Relaxed structures: ZrSnS4

Superlattices of ZrSnS4 and ZrSnSe4 were built with (100) interfaces. Each has n planes of S and then n of Se, and n was varied. Indices refer to the conventional cell of the ordered crystal (P2/m). On the hexagonal axes of the simpler crystal in which Zr and Sn aren't told apart, (100) is of the type {0001}. Each stands free: its atoms and lattice relaxed, so the two kinds of layer share one in-plane lattice. The two pure crystals are given unstrained, in the same structure.

ZrSnSe2S2 (P2/m), 2 + 2 superlattice, relaxed in PBE+D3(BJ):
{"group": "P2/m", "cell": {"a": 6.558, "b": 3.684, "c": 11.816, "beta": 91.62}, "sites": [["S", "2m", 0.3336, 0, 0.8776], ["S", "2n", 0.1722, 0.5, 0.1218], ["Se", "2m", 0.3358, 0, 0.3609], ["Se", "2n", 0.1753, 0.5, 0.6372], ["Sn", "1a", 0, 0, 0], ["Sn", "1c", 0, 0, 0.5], ["Zr", "1e", 0.5, 0.5, 0], ["Zr", "1h", 0.5, 0.5, 0.5]]}

ZrSnSe2S2 (Pm), 3 + 3 superlattice, relaxed in PBE+D3(BJ):
{"group": "Pm", "cell": {"a": 6.569, "b": 3.689, "c": 17.703, "beta": 91.55}, "sites": [["S", "1a", 0.321, 0, 0.241], ["S", "1a", 0.3353, 0, 0.9217], ["S", "1a", 0.6671, 0, 0.0846], ["S", "1b", 0.1705, 0.5, 0.0839], ["S", "1b", 0.8283, 0.5, 0.9217], ["S", "1b", 0.8388, 0.5, 0.245], ["Se", "1a", 0.3376, 0, 0.5777], ["Se", "1a", 0.6494, 0, 0.4141], ["Se", "1a", 0.6665, 0, 0.7628], ["Se", "1b", 0.1768, 0.5, 0.7612], ["Se", "1b", 0.1899, 0.5, 0.4158], ["Se", "1b", 0.825, 0.5, 0.578], ["Sn", "1a", 0.0004, 0, 0.0026], ["Sn", "1a", 0.0014, 0, 0.6698], ["Sn", "1a", 0.9889, 0, 0.3341], ["Zr", "1b", 0.5, 0.5, 0.0039], ["Zr", "1b", 0.5011, 0.5, 0.3113], ["Zr", "1b", 0.5021, 0.5, 0.6706]]}

ZrSnSe2S2 (P2/m), 4 + 4 superlattice, relaxed in PBE+D3(BJ):
{"group": "P2/m", "cell": {"a": 6.561, "b": 3.687, "c": 23.575, "beta": 91.68}, "sites": [["S", "2m", 0.3326, 0, 0.059], ["S", "2m", 0.3347, 0, 0.8186], ["S", "2n", 0.1714, 0.5, 0.9408], ["S", "2n", 0.1718, 0.5, 0.1812], ["Se", "2m", 0.3352, 0, 0.3007], ["Se", "2m", 0.3354, 0, 0.56], ["Se", "2n", 0.1754, 0.5, 0.4388], ["Se", "2n", 0.1768, 0.5, 0.6987], ["Sn", "2m", 0, 0, 0.6302], ["Sn", "2m", 0.0006, 0, 0.8797], ["Zr", "2n", 0.4996, 0.5, 0.6298], ["Zr", "2n", 0.5, 0.5, 0.8805]]}
